Computed properties of Be4Zn4S5Se3 (P3m1)

Be4Zn4S5Se3 was modelled from Mg4Zn4S5Se3 (P3m1; itself made from ZnS by substitution) by replacing Mg by Be.

Method
r2SCAN: meta-GGA DFT (our DFT code), gave the structure
HSE06: hybrid DFT (our DFT code), at the r2SCAN geometry

Computing times, on virtual CPUs of a shared AMD EPYC server
Method | k-points | One run
r2SCAN (our DFT code) | 7×7×1 | 35 s on 1 CPU
mBJ (VASP) | 7×7×1 | not given
SCAN+rVV10 (VASP) | 7×7×1 | not given
r2SCANh (VASP) | 4×4×1 | not given
HSE06 (our DFT code) | 4×4×1 | 87 s on 1 CPU
One run is the wall time to compute the 16-atom cell from scratch, at fixed geometry with those k-points, plus any analysis of its bands, orbitals and charges, which differs between methods.

The formation energy's elemental references include the S8 molecule. For the thermal conductivity, force constants were fitted to randomly displaced supercells, with k-meshes of their own, for the phonons' Boltzmann equation with three-phonon, four-phonon and isotope scattering. The crystal is perfect, ordered and at its 0 K volume, and conduction and scattering by electrons are left out. With r2SCAN or PBEsol, half of about 90 measured crystals came within a fifth and nine in ten within a factor of 2, not counting the softest and most anharmonic, for which no value is given. A random alloy can conduct several times less than an ordered one, and tens of times less if its masses differ widely. A learned potential lacks long-range dipole forces, and is typically 10 to 25% from DFT.

Structure
Trigonal, P3m1 (No. 156), with a = 3.704 Å, c = 24.336 Å
Be 1b (1/3, 2/3, 0.1255), 1a (0, 0, 0.0036), 1c (2/3, 1/3, 0.8817), 1b (1/3, 2/3, 0.3680)
S 1b (1/3, 2/3, 0.2113), 1c (2/3, 1/3, 0.3422), 1b (1/3, 2/3, 0.8562), 1b (1/3, 2/3, 0.4539), 1c (2/3, 1/3, 0.7251)
Zn 1b (1/3, 2/3, 0.7604), 1c (2/3, 1/3, 0.2465), 1a (0, 0, 0.4886), 1c (2/3, 1/3, 0.6305)
Se 1a (0, 0, 0.5884), 1c (2/3, 1/3, 0.9734), 1a (0, 0, 0.0951)

Properties
Band gap (eV): r2SCAN gives 2.67, HSE06 gives 3.24
Formation energy (eV/atom): r2SCAN gives −0.977
Volume per atom (Å³): r2SCAN gives 18.07
Mean lattice thermal conductivity at 300 K (W/(m K)): r2SCAN gives 15.08

In r2SCAN the gap is direct; the valence edge is mainly Se p; the conduction edge is mainly Zn s and S s.

Stability
At 0 K, r2SCAN finds no imaginary vibration at the zone centre.